Crystal record: Zr2Ru3PtSi2Ge (Amm2)

This crystal was derived from Zr2Ru3NiSi3 (Amm2; itself made from ZrRuSi by substitution) by replacing 33.3% of the Si by Ge in an ordered pattern, then replacing Ni by Pt.

Structure relaxed by r2SCAN in our DFT code. Relaxed separately: the hybrid HSE06 (our DFT code), the machine-learned potential PET-OMat-S and the hybrid HSEsol (our DFT code).

Computing times, on virtual CPUs of a shared AMD EPYC server
Method | k-points | One run
r2SCAN (our DFT code) | 9×6×6 | 1.9 min on 1 CPU
r2SCAN (VASP) | 9×6×6 | not given
SCAN (VASP) | 9×6×6 | not given
HSE06 (our DFT code) | 9×6×6 | 1.8 min on 8 CPUs
HSEsol (our DFT code) | 9×6×6 | 75 s on 8 CPUs
PET-OMat-S | n/a | under 1 s on 1 CPU
One run is the wall time to compute the 9-atom cell from scratch, at fixed geometry with those k-points, plus any analysis of its bands, orbitals and charges, which differs between methods.

HSE06 tends to make a metal's bands too wide and its moments too large, so a GGA is often nearer to measurement. HSEsol tends to make a metal's bands too wide and its moments too large, so a GGA is often nearer to measurement. HSEsol is HSE06's screened hybrid on PBEsol in place of PBE. The density of states is a broadened average over interpolated bands, and can be 20% or more from the value at the Fermi level itself. A review of the runs doubts the density of states, as the average over energy may be far from the value at the Fermi level itself, and can even change the other way.

The crystal is orthorhombic (Amm2). Its primitive cell in extended XYZ format, in Å:
9
Lattice="3.9054 0 0 0 5.3421 3.3246 0 -5.3421 3.3246" pbc="T T T"
Ge 1.953 0 6.481
Si 0 -1.635 3.398
Si 0 1.635 3.398
Pt 1.953 0 3.805
Zr 1.953 2.211 1.474
Zr 1.953 -2.211 1.474
Ru 0 -3.923 2.469
Ru 0 3.923 2.469
Ru 0 0 1.628

At 0 K, PET-OMat-S finds it unstable, with imaginary vibration in a supercell of 72 atoms (down to 35i cm⁻¹).

Property | r2SCAN | HSE06 | PET-OMat-S | HSEsol
Formation energy (eV/atom) | −0.753 | −0.867 | −0.709 | n/a
Volume per atom (Å³) | 15.41 | 15.23 | 15.64 | 14.94
Bulk modulus (GPa) | n/a | n/a | 194 | n/a
Density of states at E_F (states/eV per atom) | 0.55 | 0.40 | n/a | 0.39

It has no band gap in r2SCAN. It has none in HSE06 or HSEsol either.